Computed properties of AuInAsI (P3m1)

The starting structure is that of CdSe (P6_3mc), with Se replaced by equal parts of As and I and Cd replaced by equal parts of Au and In in one ordered arrangement.

How was it computed?
Structure relaxed by PBE+D3(BJ) in the program Quantum ESPRESSO.

Computing times, on virtual CPUs of a shared server
Method | k-points | One run
PBE+D3(BJ) (Quantum ESPRESSO) | 10×10×5 | 2.1 min on 4 CPUs
rSCAN (VASP) | 10×10×5 | not given
One run is the wall time to compute the 4-atom cell from scratch, at fixed geometry with those k-points, plus any analysis of its bands, orbitals and charges, which differs between methods.

A machine-learned potential finds that this structure, once disturbed, distorts and gains at least 55 meV per atom. The density of states is a broadened average over interpolated bands, and can be 20% or more from the value at the Fermi level itself. The formation energy's elemental references include the I2 molecule. The Fermi velocity is from interpolated bands, which at times puts it 10 to 20% too low.

Where are the atoms?
Trigonal, P3m1 (No. 156), with a = 4.246 Å, c = 7.502 Å
As 1b (1/3, 2/3, 0.954)
In 1b (1/3, 2/3, 0.596)
I 1a (0, 0, 0.336)
Au 1a (0, 0, 0.866)

What does the calculation predict?
Property | PBE+D3(BJ)
Formation energy (eV/atom) | −0.031
Volume per atom (Å³) | 29.28
Density of states at E_F (states/eV per atom) | 0.54
Mean Fermi velocity (10⁵ m/s) | 4.8

It has no band gap in PBE+D3(BJ).